Relaxed structures: LaGaO3

One point defect at a time was put into LaGaO3: La vacancy; Ga-on-La antisite. The perfect cell has 30 atoms. Its lattice was held, and the atoms relaxed.

A neutral La vacancy in LaGaO3 (Imma), 30-atom cell, spin-polarized, relaxed in PBEsol:
{"group": "Imm2", "cell": {"a": 7.734, "b": 16.399, "c": 5.531}, "sites": [["Ga", "4c", 0.2471, 0.5, 0.2477], ["Ga", "8e", 0.2422, 0.337, 0.7533], ["La", "2a", 0, 0, 0.2555], ["La", "4d", 0, 0.1659, 0.7527], ["La", "4d", 0, 0.3329, 0.2585], ["O", "2a", 0, 0, 0.822], ["O", "2b", 0, 0.5, 0.2034], ["O", "4d", 0, 0.1696, 0.1875], ["O", "4d", 0, 0.3228, 0.8282], ["O", "8e", 0.2029, 0.0833, 0.4991], ["O", "8e", 0.2104, 0.2484, 0.5043], ["O", "8e", 0.2295, 0.4083, 0.475]]}

A neutral Ga-on-La antisite in LaGaO3 (Imma), 30-atom cell, relaxed in PBEsol:
{"group": "Imm2", "cell": {"a": 7.734, "b": 16.399, "c": 5.531}, "sites": [["Ga", "2a", 0, 0, 0.6953], ["Ga", "4c", 0.2477, 0, 0.2477], ["Ga", "8e", 0.246, 0.1641, 0.7512], ["La", "2b", 0, 0.5, 0.2699], ["La", "4d", 0, 0.1634, 0.2498], ["La", "4d", 0, 0.3255, 0.7438], ["O", "2a", 0, 0, 0.0688], ["O", "2b", 0, 0.5, 0.8465], ["O", "4d", 0, 0.178, 0.831], ["O", "4d", 0, 0.3422, 0.1731], ["O", "8e", 0.177, 0.0744, 0.5291], ["O", "8e", 0.2028, 0.4102, 0.5275], ["O", "8e", 0.2112, 0.2417, 0.4744]]}
